Relaxed structures: Si2GeSn

Biaxial strain was applied to Si2GeSn in the (010) plane. Positive strain is tensile. Indices refer to the conventional cell of the ordered crystal (P2/m). On the hexagonal axes of the simpler crystal in which Ge and Sn aren't told apart, (010) is of the type {11-20}. The atoms and the rest of the lattice relaxed, so that the only stress is the imposed one.

Si2GeSn (P2/m), relaxed in r2SCAN (VASP):
{"group": "P2/m", "cell": {"a": 7.068, "b": 4.076, "c": 7.109, "beta": 109.45}, "sites": [["Ge", "2m", 0.3193, 0, 0.9223], ["Si", "2m", 0.1886, 0, 0.5594], ["Si", "2n", 0.3193, 0.5, 0.4542], ["Sn", "2n", 0.2023, 0.5, 0.0721]]}

Si2GeSn (P2/m), relaxed in PBEsol (VASP):
{"group": "P2/m", "cell": {"a": 7.048, "b": 4.063, "c": 7.1, "beta": 109.33}, "sites": [["Ge", "2m", 0.3192, 0, 0.9213], ["Si", "2m", 0.1881, 0, 0.5591], ["Si", "2n", 0.3196, 0.5, 0.4549], ["Sn", "2n", 0.2025, 0.5, 0.0733]]}

Si2GeSn (P2/m), relaxed in LDA (GPAW):
{"group": "P2/m", "cell": {"a": 6.993, "b": 4.034, "c": 7.043, "beta": 109.28}, "sites": [["Ge", "2m", 0.3189, 0, 0.9223], ["Si", "2m", 0.188, 0, 0.5591], ["Si", "2n", 0.3193, 0.5, 0.4547], ["Sn", "2n", 0.2021, 0.5, 0.0731]]}

Si2GeSn (P2/m), relaxed in r2SCAN-L (VASP):
{"group": "P2/m", "cell": {"a": 7.076, "b": 4.064, "c": 7.125, "beta": 109.41}, "sites": [["Ge", "2m", 0.3194, 0, 0.9202], ["Si", "2m", 0.1884, 0, 0.5582], ["Si", "2n", 0.3197, 0.5, 0.4538], ["Sn", "2n", 0.2022, 0.5, 0.0724]]}

Si2GeSn (P2/m), +0.5% biaxial strain in the (010) plane, relaxed in r2SCAN (VASP):
{"group": "P2/m", "cell": {"a": 7.104, "b": 4.062, "c": 7.145, "beta": 109.46}, "sites": [["Ge", "2m", 0.3199, 0, 0.922], ["Si", "2m", 0.1887, 0, 0.5597], ["Si", "2n", 0.3197, 0.5, 0.454], ["Sn", "2n", 0.2018, 0.5, 0.0726]]}

Si2GeSn (P2/m), +0.5% biaxial strain in the (010) plane, relaxed in PBEsol (VASP):
{"group": "P2/m", "cell": {"a": 7.084, "b": 4.049, "c": 7.135, "beta": 109.33}, "sites": [["Ge", "2m", 0.3196, 0, 0.9212], ["Si", "2m", 0.1882, 0, 0.5595], ["Si", "2n", 0.3198, 0.5, 0.4547], ["Sn", "2n", 0.202, 0.5, 0.0738]]}

Si2GeSn (P2/m), +0.5% biaxial strain in the (010) plane, relaxed in r2SCAN-L (VASP):
{"group": "P2/m", "cell": {"a": 7.112, "b": 4.055, "c": 7.161, "beta": 109.41}, "sites": [["Ge", "2m", 0.3196, 0, 0.9199], ["Si", "2m", 0.1886, 0, 0.5584], ["Si", "2n", 0.3199, 0.5, 0.4533], ["Sn", "2n", 0.2019, 0.5, 0.0724]]}

Si2GeSn (P2/m), +1% biaxial strain in the (010) plane, relaxed in r2SCAN (VASP):
{"group": "P2/m", "cell": {"a": 7.139, "b": 4.053, "c": 7.181, "beta": 109.46}, "sites": [["Ge", "2m", 0.3202, 0, 0.922], ["Si", "2m", 0.1888, 0, 0.5601], ["Si", "2n", 0.3199, 0.5, 0.4537], ["Sn", "2n", 0.2014, 0.5, 0.0729]]}

Si2GeSn (P2/m), +1% biaxial strain in the (010) plane, relaxed in PBEsol (VASP):
{"group": "P2/m", "cell": {"a": 7.119, "b": 4.037, "c": 7.171, "beta": 109.33}, "sites": [["Ge", "2m", 0.3201, 0, 0.9211], ["Si", "2m", 0.1882, 0, 0.5599], ["Si", "2n", 0.3201, 0.5, 0.4545], ["Sn", "2n", 0.2016, 0.5, 0.0742]]}

Si2GeSn (P2/m), +1% biaxial strain in the (010) plane, relaxed in r2SCAN-L (VASP):
{"group": "P2/m", "cell": {"a": 7.147, "b": 4.047, "c": 7.196, "beta": 109.41}, "sites": [["Ge", "2m", 0.3198, 0, 0.9196], ["Si", "2m", 0.1887, 0, 0.5585], ["Si", "2n", 0.3201, 0.5, 0.4529], ["Sn", "2n", 0.2016, 0.5, 0.0725]]}

Si2GeSn (P2/m), +1.5% biaxial strain in the (010) plane, relaxed in r2SCAN (VASP):
{"group": "P2/m", "cell": {"a": 7.174, "b": 4.044, "c": 7.216, "beta": 109.46}, "sites": [["Ge", "2m", 0.3205, 0, 0.9221], ["Si", "2m", 0.189, 0, 0.5604], ["Si", "2n", 0.3201, 0.5, 0.4535], ["Sn", "2n", 0.201, 0.5, 0.0731]]}

Si2GeSn (P2/m), +1.5% biaxial strain in the (010) plane, relaxed in PBEsol (VASP):
{"group": "P2/m", "cell": {"a": 7.154, "b": 4.024, "c": 7.206, "beta": 109.33}, "sites": [["Ge", "2m", 0.3208, 0, 0.9212], ["Si", "2m", 0.1882, 0, 0.5603], ["Si", "2n", 0.3203, 0.5, 0.4542], ["Sn", "2n", 0.2009, 0.5, 0.0745]]}

Si2GeSn (P2/m), +1.5% biaxial strain in the (010) plane, relaxed in LDA (GPAW):
{"group": "P2/m", "cell": {"a": 7.098, "b": 3.995, "c": 7.148, "beta": 109.28}, "sites": [["Ge", "2m", 0.3204, 0, 0.922], ["Si", "2m", 0.188, 0, 0.5603], ["Si", "2n", 0.3201, 0.5, 0.4539], ["Sn", "2n", 0.2006, 0.5, 0.0743]]}

Si2GeSn (P2/m), +1.5% biaxial strain in the (010) plane, relaxed in r2SCAN-L (VASP):
{"group": "P2/m", "cell": {"a": 7.183, "b": 4.036, "c": 7.232, "beta": 109.41}, "sites": [["Ge", "2m", 0.3203, 0, 0.9194], ["Si", "2m", 0.1888, 0, 0.5588], ["Si", "2n", 0.3204, 0.5, 0.4529], ["Sn", "2n", 0.2011, 0.5, 0.073]]}

Si2GeSn (P2/m), +1.5% biaxial strain in the (010) plane, other dimensions held, relaxed in r2SCAN (VASP):
{"group": "P2/m", "cell": {"a": 7.174, "b": 4.076, "c": 7.216, "beta": 109.46}, "sites": [["Ge", "2m", 0.3203, 0, 0.9223], ["Si", "2m", 0.1891, 0, 0.5602], ["Si", "2n", 0.3199, 0.5, 0.4534], ["Sn", "2n", 0.2013, 0.5, 0.0725]]}

Si2GeSn (P2/m), +1.5% biaxial strain in the (010) plane, other dimensions held, relaxed in PBEsol (VASP):
{"group": "P2/m", "cell": {"a": 7.154, "b": 4.063, "c": 7.206, "beta": 109.33}, "sites": [["Ge", "2m", 0.3201, 0, 0.9216], ["Si", "2m", 0.1885, 0, 0.5601], ["Si", "2n", 0.3201, 0.5, 0.4542], ["Sn", "2n", 0.2015, 0.5, 0.0739]]}

Si2GeSn (P2/m), +1.5% biaxial strain in the (010) plane, other dimensions held, relaxed in r2SCAN-L (VASP):
{"group": "P2/m", "cell": {"a": 7.183, "b": 4.064, "c": 7.232, "beta": 109.41}, "sites": [["Ge", "2m", 0.3198, 0, 0.9196], ["Si", "2m", 0.189, 0, 0.5585], ["Si", "2n", 0.3202, 0.5, 0.4525], ["Sn", "2n", 0.2016, 0.5, 0.0721]]}
